Tetragonal Cd4SrO5 from first principles

This crystal was derived from Ba4SrO5 (I4/m) by replacing Ba by Cd.

Method
Structure relaxed by r2SCAN in our DFT code. Also run on that structure: G0W0@r2SCAN (VASP). Relaxed separately: PBEsol (our DFT code).

Computing times, on virtual CPUs of a shared AMD EPYC server
Method | k-points | One run
r2SCAN (our DFT code) | 5×5×5 | 33 s on 1 CPU
PBEsol (our DFT code) | 5×5×5 | 18 s on 1 CPU
TPSS (VASP) | 5×5×5 | not given
DD-r2SCANH (VASP) | 3×3×3 | not given
HSE06 (our DFT code) | 3×3×3 | 54 s on 1 CPU
G0W0@r2SCAN (VASP) | 4×4×4 | not given
evGW0@r2SCAN (VASP) | 2×2×2 | not given
One run is the wall time to compute the 10-atom cell from scratch, at fixed geometry with those k-points, plus any analysis of its bands, orbitals and charges, which differs between methods. One run of DD-r2SCANH (VASP) leaves out the run for its permittivity. Semilocal runs correct the energies, forces and stresses of HSE06 (our DFT code) for a coarse k-mesh, and a single run's time leaves them out.

The G0W0@r2SCAN gap is rough, as its basis and k-mesh aren't fully converged.

Structure
The crystal is tetragonal (I4/m). Its primitive cell in JSON:
{"lattice_angstrom": [[-5.323, -2.4309, 0.0], [5.323, -2.4309, 0.0], [0.0, 2.4309, 5.323]], "species": ["O", "O", "O", "O", "O", "Sr", "Cd", "Cd", "Cd", "Cd"], "fractional": [[0.5, 0.5, 0.0], [0.1109, 0.6879, 0.7987], [0.8891, 0.3121, 0.2013], [0.3121, 0.1109, 0.423], [0.6879, 0.8891, 0.577], [0.0, 0.0, 0.0], [0.1984, 0.3997, 0.598], [0.8016, 0.6003, 0.402], [0.6003, 0.1984, 0.7987], [0.3997, 0.8016, 0.2013]]}

Properties
Property | r2SCAN | G0W0@r2SCAN | PBEsol
Band gap (eV) | 0.85 | 1.34 | 0.34
Formation energy (eV/atom) | −1.598 | n/a | −1.423
Volume per atom (Å³) | 13.78 | n/a | 13.59
Mean static permittivity | 20.7 | n/a | n/a

In r2SCAN the gap is indirect; the valence edge is mainly O p; the conduction edge is mainly Cd s and O s. The self-consistent evGW0@r2SCAN in the program VASP gives a band gap of 1.24 eV. The hybrid DD-r2SCANH in the program VASP disagrees on the band gap, giving 2.21 eV.

Stability
At 0 K, r2SCAN finds no imaginary vibration at the zone centre.